Relaxed structures: In2Te3

In In2Te3, a fraction x of the In atoms was replaced by Sb. Every composition used one cell of 10 atoms with 4 of these sites, and the atoms and the lattice relaxed.

In2Te3 (C2/m), relaxed in r2SCAN+D3(BJ) (VASP):
{"group": "C2/m", "cell": {"a": 7.377, "b": 4.277, "c": 10.103, "beta": 104.28}, "sites": [["In", "4i", 0.0997, 0.5, 0.8002], ["Te", "2a", 0, 0, 0], ["Te", "4i", 0.2147, 0, 0.6484]]}

In2Te3 (C2/m), relaxed in rev-vdW-DF2 (VASP):
{"group": "C2/m", "cell": {"a": 7.492, "b": 4.325, "c": 9.824, "beta": 104.47}, "sites": [["In", "4i", 0.0983, 0.5, 0.7965], ["Te", "2a", 0, 0, 0], ["Te", "4i", 0.2119, 0, 0.6365]]}

In2Te3 (C2/m), relaxed in LDA (SIESTA):
{"group": "C2/m", "cell": {"a": 7.397, "b": 4.268, "c": 9.627, "beta": 104.57}, "sites": [["In", "4i", 0.0987, 0.5, 0.7968], ["Te", "2a", 0, 0, 0], ["Te", "4i", 0.2117, 0, 0.6348]]}

In3SbTe6 (Pm), relaxed in rev-vdW-DF2 (VASP):
{"group": "Pm", "cell": {"a": 7.443, "b": 4.308, "c": 10.129, "beta": 104.56}, "sites": [["In", "1a", 0.4022, 0, 0.1986], ["In", "1a", 0.6055, 0, 0.804], ["In", "1b", 0.0986, 0.5, 0.7948], ["Sb", "1b", 0.901, 0.5, 0.1969], ["Te", "1a", 0.22, 0, 0.6436], ["Te", "1a", 0.794, 0, 0.3683], ["Te", "1a", 0.9989, 0, 0.9924], ["Te", "1b", 0.2861, 0.5, 0.3606], ["Te", "1b", 0.4833, 0.5, 0.9994], ["Te", "1b", 0.7104, 0.5, 0.6413]]}

In3SbTe6 (Pm), relaxed in LDA (SIESTA):
{"group": "Pm", "cell": {"a": 7.37, "b": 4.261, "c": 9.856, "beta": 104.47}, "sites": [["In", "1a", 0.3996, 0, 0.1987], ["In", "1a", 0.6037, 0, 0.8038], ["In", "1b", 0.0987, 0.5, 0.7941], ["Sb", "1b", 0.901, 0.5, 0.199], ["Te", "1a", 0.002, 0, 0.991], ["Te", "1a", 0.2187, 0, 0.6392], ["Te", "1a", 0.7908, 0, 0.3726], ["Te", "1b", 0.2889, 0.5, 0.3651], ["Te", "1b", 0.4865, 0.5, 0.9983], ["Te", "1b", 0.7102, 0.5, 0.6381]]}

InSbTe3 (P2/m), relaxed in r2SCAN+D3(BJ) (VASP):
{"group": "P2/m", "cell": {"a": 7.354, "b": 4.248, "c": 10.502, "beta": 103.54}, "sites": [["In", "2n", 0.1041, 0.5, 0.8094], ["Sb", "2m", 0.4001, 0, 0.1943], ["Te", "1a", 0, 0, 0], ["Te", "1e", 0.5, 0.5, 0], ["Te", "2m", 0.2134, 0, 0.6518], ["Te", "2n", 0.2818, 0.5, 0.3542]]}

InSbTe3 (P2/m), relaxed in rev-vdW-DF2 (VASP):
{"group": "P2/m", "cell": {"a": 7.428, "b": 4.294, "c": 10.27, "beta": 103.87}, "sites": [["In", "2n", 0.1023, 0.5, 0.8047], ["Sb", "2m", 0.4012, 0, 0.1997], ["Te", "1a", 0, 0, 0], ["Te", "1e", 0.5, 0.5, 0], ["Te", "2m", 0.2104, 0, 0.6397], ["Te", "2n", 0.2862, 0.5, 0.3662]]}

InSbTe3 (P2/m), relaxed in LDA (SIESTA):
{"group": "P2/m", "cell": {"a": 7.38, "b": 4.258, "c": 10.007, "beta": 104.32}, "sites": [["In", "2n", 0.1016, 0.5, 0.8039], ["Sb", "2m", 0.4013, 0, 0.2014], ["Te", "1a", 0, 0, 0], ["Te", "1e", 0.5, 0.5, 0], ["Te", "2m", 0.2069, 0, 0.6361], ["Te", "2n", 0.286, 0.5, 0.3709]]}

InSb3Te6 (Pm), relaxed in r2SCAN+D3(BJ) (VASP):
{"group": "Pm", "cell": {"a": 7.37, "b": 4.284, "c": 10.512, "beta": 102.71}, "sites": [["In", "1b", 0.8962, 0.5, 0.189], ["Sb", "1a", 0.4005, 0, 0.1963], ["Sb", "1a", 0.6076, 0, 0.8127], ["Sb", "1b", 0.1024, 0.5, 0.8065], ["Te", "1a", 0.2159, 0, 0.6447], ["Te", "1a", 0.783, 0, 0.346], ["Te", "1a", 0.9939, 0, 0.0053], ["Te", "1b", 0.2788, 0.5, 0.3546], ["Te", "1b", 0.5037, 0.5, 0.0016], ["Te", "1b", 0.718, 0.5, 0.6434]]}

InSb3Te6 (Pm), relaxed in rev-vdW-DF2 (VASP):
{"group": "Pm", "cell": {"a": 7.424, "b": 4.331, "c": 10.303, "beta": 102.85}, "sites": [["In", "1b", 0.8992, 0.5, 0.1965], ["Sb", "1a", 0.4002, 0, 0.1989], ["Sb", "1a", 0.6051, 0, 0.8049], ["Sb", "1b", 0.1027, 0.5, 0.8046], ["Te", "1a", 0.2133, 0, 0.6351], ["Te", "1a", 0.7839, 0, 0.3567], ["Te", "1a", 0.994, 0, 0.0055], ["Te", "1b", 0.2835, 0.5, 0.3653], ["Te", "1b", 0.5027, 0.5, 0.0007], ["Te", "1b", 0.7154, 0.5, 0.6319]]}

InSb3Te6 (Pm), relaxed in LDA (SIESTA):
{"group": "Pm", "cell": {"a": 7.379, "b": 4.305, "c": 10.023, "beta": 103.32}, "sites": [["In", "1b", 0.8995, 0.5, 0.1985], ["Sb", "1a", 0.401, 0, 0.2008], ["Sb", "1a", 0.604, 0, 0.8017], ["Sb", "1b", 0.1013, 0.5, 0.8033], ["Te", "1a", 0.2107, 0, 0.6294], ["Te", "1a", 0.7881, 0, 0.3621], ["Te", "1a", 0.9944, 0, 0.0072], ["Te", "1b", 0.2842, 0.5, 0.3705], ["Te", "1b", 0.5042, 0.5, 0.0015], ["Te", "1b", 0.7126, 0.5, 0.6251]]}

Sb2Te3 (C2/m), relaxed in LDA (SIESTA):
{"group": "C2/m", "cell": {"a": 7.441, "b": 4.295, "c": 10.166, "beta": 104.12}, "sites": [["Sb", "4i", 0.1008, 0.5, 0.8019], ["Te", "2a", 0, 0, 0], ["Te", "4i", 0.2098, 0, 0.6285]]}
